Computed properties of TaNbW2 (F-43m)

The starting structure is that of TaW3 (Fm-3m), with 1/3 of the W replaced by Nb in one ordered arrangement.

The geometry is from PBEsol (VASP, 450 eV cutoff) under symmetry constraints. Values from the machine-learned potential PET-OMAD-S and PW91 (GPAW) follow a separate relaxation.

Computing times, on virtual CPUs of a shared server
Method | k-points | One run
PBEsol (VASP) | 11×11×11 | not given
PW91 (GPAW) | 11×11×11 | 1.8 min on 2 CPUs
r2SCAN (VASP) | 11×11×11 | not given
PET-OMAD-S | n/a | under 1 s on 1 CPU
One run is the wall time to compute the 4-atom cell from scratch, at fixed geometry with those k-points, plus any analysis of its bands, orbitals and charges, which differs between methods.

The density of states is a broadened average over interpolated bands, and can be 20% or more from the value at the Fermi level itself. The Fermi velocity is from interpolated bands, which at times puts it 10 to 20% too low.

Cubic, F-43m (No. 216), with a = 6.411 Å
Nb 4d (1/4, 1/4, 3/4)
Ta 4a (0, 0, 0)
W 4c (1/4, 1/4, 1/4), 4b (0, 0, 1/2)

At 0 K, PBEsol finds no imaginary vibration at the zone centre.

Property | PBEsol | PET-OMAD-S | PW91
Formation energy (eV/atom) | −0.075 | −0.050 | −0.071
Volume per atom (Å³) | 16.47 | 16.51 | 16.94
Bulk modulus (GPa) | 259 | 226 | n/a
Density of states at E_F (states/eV per atom) | 0.66 | n/a | 0.70
Shear modulus (GPa) | 80 | 67 | n/a
Debye temperature from elasticity (K) | 293 | 269 | n/a
Highest phonon at Γ (cm⁻¹) | 237 | 228 | n/a
Mean Fermi velocity (10⁵ m/s) | 7.2 | n/a | 6.8

It has no band gap in PBEsol, and the states at the Fermi level are mainly W d, Nb d and Ta d.